Relaxed structures: NiPtF6

Biaxial strain was applied to NiPtF6 in the (10-10) plane. Positive strain is tensile. The atoms and the rest of the lattice relaxed, so that the only stress is the imposed one.

NiPtF6 (R-3), spin-polarized, relaxed in HSE06:
{"group": "R-3", "cell": {"a": 5.054, "c": 13.615}, "sites": [["F", "18f", 0.0083, 0.6393, 0.2487], ["Ni", "3a", 0, 0, 0], ["Pt", "3b", 0, 0, 0.5]]}

NiPtF6 (R-3), spin-polarized, relaxed in r2SCAN+rVV10:
{"group": "R-3", "cell": {"a": 4.845, "c": 13.613}, "sites": [["F", "18f", 0.0036, 0.3413, 0.2497], ["Ni", "3a", 0, 0, 0], ["Pt", "3b", 0, 0, 0.5]]}

NiPtF6 (R-3), -1.5% biaxial strain in the (10-10) plane, spin-polarized, relaxed in HSE06:
{"group": "P-1", "cell": {"a": 4.979, "b": 5.085, "c": 5.31, "alpha": 62.43, "beta": 62.04, "gamma": 60.69}, "sites": [["F", "2i", 0.1153, 0.742, 0.7469], ["F", "2i", 0.255, 0.6084, 0.2506], ["F", "2i", 0.395, 0.1196, 0.744], ["Ni", "1a", 0, 0, 0], ["Pt", "1h", 0.5, 0.5, 0.5]]}

NiPtF6 (R-3), -1.5% biaxial strain in the (10-10) plane, spin-polarized, relaxed in PBEsol:
{"group": "P-1", "cell": {"a": 4.862, "b": 4.975, "c": 5.255, "alpha": 62.91, "beta": 62.46, "gamma": 60.81}, "sites": [["F", "2i", 0.0976, 0.7478, 0.7503], ["F", "2i", 0.2492, 0.6011, 0.2463], ["F", "2i", 0.4039, 0.1024, 0.7479], ["Ni", "1a", 0, 0, 0], ["Pt", "1h", 0.5, 0.5, 0.5]]}

NiPtF6 (R-3), -1.5% biaxial strain in the (10-10) plane, spin-polarized, relaxed in r2SCAN:
{"group": "P-1", "cell": {"a": 4.841, "b": 4.953, "c": 5.272, "alpha": 63.11, "beta": 62.69, "gamma": 60.8}, "sites": [["F", "2i", 0.0957, 0.746, 0.749], ["F", "2i", 0.2508, 0.5957, 0.2478], ["F", "2i", 0.4093, 0.1003, 0.7464], ["Ni", "1a", 0, 0, 0], ["Pt", "1h", 0.5, 0.5, 0.5]]}

NiPtF6 (R-3), -1.5% biaxial strain in the (10-10) plane, spin-polarized, relaxed in r2SCAN+rVV10:
{"group": "P-1", "cell": {"a": 4.772, "b": 4.886, "c": 5.245, "alpha": 63.37, "beta": 62.96, "gamma": 60.82}, "sites": [["F", "2i", 0.0877, 0.7465, 0.7492], ["F", "2i", 0.2504, 0.5884, 0.2473], ["F", "2i", 0.4169, 0.0924, 0.7464], ["Ni", "1a", 0, 0, 0], ["Pt", "1h", 0.5, 0.5, 0.5]]}

NiPtF6 (R-3), -0.75% biaxial strain in the (10-10) plane, spin-polarized, relaxed in HSE06:
{"group": "P-1", "cell": {"a": 5.017, "b": 5.07, "c": 5.353, "alpha": 90.11, "beta": 117.94, "gamma": 119.65}, "sites": [["F", "2i", 0.135, 0.391, 0.2524], ["F", "2i", 0.1396, 0.2575, 0.7465], ["F", "2i", 0.4873, 0.88, 0.745], ["Ni", "1a", 0, 0, 0], ["Pt", "1g", 0, 0.5, 0.5]]}

NiPtF6 (R-3), -0.75% biaxial strain in the (10-10) plane, spin-polarized, relaxed in PBEsol:
{"group": "P-1", "cell": {"a": 4.899, "b": 4.955, "c": 5.298, "alpha": 62.69, "beta": 62.47, "gamma": 60.4}, "sites": [["F", "2i", 0.0998, 0.748, 0.7503], ["F", "2i", 0.2506, 0.6006, 0.2481], ["F", "2i", 0.4018, 0.1021, 0.7491], ["Ni", "1a", 0, 0, 0], ["Pt", "1h", 0.5, 0.5, 0.5]]}

NiPtF6 (R-3), -0.75% biaxial strain in the (10-10) plane, spin-polarized, relaxed in r2SCAN:
{"group": "P-1", "cell": {"a": 4.878, "b": 4.933, "c": 5.315, "alpha": 62.9, "beta": 62.7, "gamma": 60.4}, "sites": [["F", "2i", 0.0978, 0.7462, 0.7489], ["F", "2i", 0.2523, 0.5953, 0.2496], ["F", "2i", 0.4071, 0.1, 0.7477], ["Ni", "1a", 0, 0, 0], ["Pt", "1h", 0.5, 0.5, 0.5]]}

NiPtF6 (R-3), -0.75% biaxial strain in the (10-10) plane, spin-polarized, relaxed in r2SCAN+rVV10:
{"group": "P-1", "cell": {"a": 4.808, "b": 4.864, "c": 5.288, "alpha": 63.16, "beta": 62.96, "gamma": 60.4}, "sites": [["F", "2i", 0.0896, 0.7466, 0.7491], ["F", "2i", 0.2519, 0.5878, 0.2492], ["F", "2i", 0.4148, 0.0919, 0.7479], ["Ni", "1a", 0, 0, 0], ["Pt", "1h", 0.5, 0.5, 0.5]]}

NiPtF6 (R-3), +0.75% biaxial strain in the (10-10) plane, spin-polarized, relaxed in HSE06:
{"group": "P-1", "cell": {"a": 5.042, "b": 5.043, "c": 5.402, "alpha": 62.65, "beta": 62.65, "gamma": 60.66}, "sites": [["F", "2i", 0.124, 0.742, 0.7446], ["F", "2i", 0.256, 0.6121, 0.2534], ["F", "2i", 0.3877, 0.1232, 0.7455], ["Ni", "1a", 0, 0, 0], ["Pt", "1h", 0.5, 0.5, 0.5]]}

NiPtF6 (R-3), +0.75% biaxial strain in the (10-10) plane, spin-polarized, relaxed in PBEsol:
{"group": "P-1", "cell": {"a": 4.918, "b": 4.92, "c": 5.344, "alpha": 63.13, "beta": 63.13, "gamma": 60.73}, "sites": [["F", "2i", 0.1043, 0.3973, 0.7502], ["F", "2i", 0.2533, 0.8951, 0.2512], ["F", "2i", 0.3973, 0.7492, 0.7513], ["Ni", "1a", 0, 0, 0], ["Pt", "1h", 0.5, 0.5, 0.5]]}

NiPtF6 (R-3), +0.75% biaxial strain in the (10-10) plane, spin-polarized, relaxed in r2SCAN:
{"group": "P-1", "cell": {"a": 4.897, "b": 4.899, "c": 5.362, "alpha": 63.33, "beta": 63.34, "gamma": 60.72}, "sites": [["F", "2i", 0.1022, 0.4027, 0.7486], ["F", "2i", 0.255, 0.8971, 0.2527], ["F", "2i", 0.4026, 0.7475, 0.7497], ["Ni", "1a", 0, 0, 0], ["Pt", "1h", 0.5, 0.5, 0.5]]}

NiPtF6 (R-3), +0.75% biaxial strain in the (10-10) plane, spin-polarized, relaxed in r2SCAN+rVV10:
{"group": "P-1", "cell": {"a": 4.826, "b": 4.828, "c": 5.333, "alpha": 63.61, "beta": 63.62, "gamma": 60.74}, "sites": [["F", "2i", 0.0937, 0.4106, 0.7489], ["F", "2i", 0.2547, 0.9055, 0.2525], ["F", "2i", 0.4103, 0.7478, 0.7502], ["Ni", "1a", 0, 0, 0], ["Pt", "1h", 0.5, 0.5, 0.5]]}

NiPtF6 (R-3), +1.5% biaxial strain in the (10-10) plane, spin-polarized, relaxed in HSE06:
{"group": "P-1", "cell": {"a": 5.031, "b": 5.032, "c": 5.408, "alpha": 63.21, "beta": 63.22, "gamma": 61.31}, "sites": [["F", "2i", 0.1274, 0.741, 0.7434], ["F", "2i", 0.2551, 0.6146, 0.2528], ["F", "2i", 0.3849, 0.1259, 0.7449], ["Ni", "1a", 0, 0, 0], ["Pt", "1h", 0.5, 0.5, 0.5]]}

NiPtF6 (R-3), +1.5% biaxial strain in the (10-10) plane, spin-polarized, relaxed in PBEsol:
{"group": "P-1", "cell": {"a": 4.901, "b": 4.905, "c": 5.347, "alpha": 63.76, "beta": 63.76, "gamma": 61.45}, "sites": [["F", "2i", 0.1067, 0.3949, 0.7501], ["F", "2i", 0.2547, 0.8921, 0.2526], ["F", "2i", 0.3949, 0.7502, 0.7521], ["Ni", "1a", 0, 0, 0], ["Pt", "1h", 0.5, 0.5, 0.5]]}

NiPtF6 (R-3), +1.5% biaxial strain in the (10-10) plane, spin-polarized, relaxed in r2SCAN:
{"group": "P-1", "cell": {"a": 4.882, "b": 4.884, "c": 5.366, "alpha": 63.94, "beta": 63.95, "gamma": 61.43}, "sites": [["F", "2i", 0.1045, 0.4004, 0.7483], ["F", "2i", 0.2564, 0.894, 0.254], ["F", "2i", 0.4002, 0.7486, 0.7505], ["Ni", "1a", 0, 0, 0], ["Pt", "1h", 0.5, 0.5, 0.5]]}

NiPtF6 (R-3), +1.5% biaxial strain in the (10-10) plane, spin-polarized, relaxed in r2SCAN+rVV10:
{"group": "P-1", "cell": {"a": 4.809, "b": 4.812, "c": 5.338, "alpha": 64.23, "beta": 64.24, "gamma": 61.47}, "sites": [["F", "2i", 0.0958, 0.4086, 0.7487], ["F", "2i", 0.2561, 0.9025, 0.254], ["F", "2i", 0.408, 0.749, 0.7511], ["Ni", "1a", 0, 0, 0], ["Pt", "1h", 0.5, 0.5, 0.5]]}

NiPtF6 (R-3), +1.5% biaxial strain in the (10-10) plane, other dimensions held, spin-polarized, relaxed in HSE06:
{"group": "P-1", "cell": {"a": 5.074, "b": 5.074, "c": 5.454, "alpha": 62.5, "beta": 62.5, "gamma": 60.74}, "sites": [["F", "2i", 0.1274, 0.3832, 0.7452], ["F", "2i", 0.2592, 0.8694, 0.2547], ["F", "2i", 0.382, 0.745, 0.7446], ["Ni", "1a", 0, 0, 0], ["Pt", "1h", 0.5, 0.5, 0.5]]}

NiPtF6 (R-3), +1.5% biaxial strain in the (10-10) plane, other dimensions held, spin-polarized, relaxed in PBEsol:
{"group": "P-1", "cell": {"a": 4.955, "b": 4.955, "c": 5.399, "alpha": 62.91, "beta": 62.91, "gamma": 60.74}, "sites": [["F", "2i", 0.1086, 0.393, 0.7501], ["F", "2i", 0.2544, 0.8885, 0.2504], ["F", "2i", 0.3914, 0.7497, 0.7495], ["Ni", "1a", 0, 0, 0], ["Pt", "1h", 0.5, 0.5, 0.5]]}

NiPtF6 (R-3), +1.5% biaxial strain in the (10-10) plane, other dimensions held, spin-polarized, relaxed in r2SCAN:
{"group": "P-1", "cell": {"a": 4.933, "b": 4.933, "c": 5.416, "alpha": 63.13, "beta": 63.13, "gamma": 60.74}, "sites": [["F", "2i", 0.1063, 0.3987, 0.7484], ["F", "2i", 0.2561, 0.8908, 0.252], ["F", "2i", 0.397, 0.748, 0.748], ["Ni", "1a", 0, 0, 0], ["Pt", "1h", 0.5, 0.5, 0.5]]}

NiPtF6 (R-3), +1.5% biaxial strain in the (10-10) plane, other dimensions held, spin-polarized, relaxed in r2SCAN+rVV10:
{"group": "P-1", "cell": {"a": 4.863, "b": 4.863, "c": 5.389, "alpha": 63.39, "beta": 63.39, "gamma": 60.74}, "sites": [["F", "2i", 0.0976, 0.4068, 0.7487], ["F", "2i", 0.2557, 0.8995, 0.2518], ["F", "2i", 0.405, 0.7482, 0.7485], ["Ni", "1a", 0, 0, 0], ["Pt", "1h", 0.5, 0.5, 0.5]]}
